Relaxed structures: Na2TaNbO6

Shear strain was applied to Na2TaNbO6 between [001] and [100]. The strain is the decrease of the right angle between them, in hundredths of a radian. Only the atoms relaxed in the strained cells.

Na2TaNbO6 (P4/mmm), +1.12% shear strain between [001] and [100], relaxed in PBEsol (VASP):
{"group": "P2/m", "cell": {"a": 3.946, "b": 3.946, "c": 7.892, "beta": 90.64}, "sites": [["Na", "2n", 0.4998, 0.5, 0.2525], ["Nb", "1c", 0, 0, 0.5], ["O", "1b", 0, 0.5, 0], ["O", "1d", 0.5, 0, 0], ["O", "1f", 0, 0.5, 0.5], ["O", "1g", 0.5, 0, 0.5], ["O", "2m", 0.0001, 0, 0.2505], ["Ta", "1a", 0, 0, 0]]}

Na2TaNbO6 (P4/mmm), +2.25% shear strain between [001] and [100], relaxed in PBEsol (VASP):
{"group": "P2/m", "cell": {"a": 3.946, "b": 3.946, "c": 7.892, "beta": 91.29}, "sites": [["Na", "2n", 0.4996, 0.5, 0.2525], ["Nb", "1c", 0, 0, 0.5], ["O", "1b", 0, 0.5, 0], ["O", "1d", 0.5, 0, 0], ["O", "1f", 0, 0.5, 0.5], ["O", "1g", 0.5, 0, 0.5], ["O", "2m", 0.0002, 0, 0.2505], ["Ta", "1a", 0, 0, 0]]}

Na2TaNbO6 (P4/mmm), +3.38% shear strain between [001] and [100], relaxed in PBEsol (VASP):
{"group": "P2/m", "cell": {"a": 3.946, "b": 3.946, "c": 7.893, "beta": 91.94}, "sites": [["Na", "2n", 0.4994, 0.5, 0.2525], ["Nb", "1c", 0, 0, 0.5], ["O", "1b", 0, 0.5, 0], ["O", "1d", 0.5, 0, 0], ["O", "1f", 0, 0.5, 0.5], ["O", "1g", 0.5, 0, 0.5], ["O", "2m", 0.0003, 0, 0.2505], ["Ta", "1a", 0, 0, 0]]}
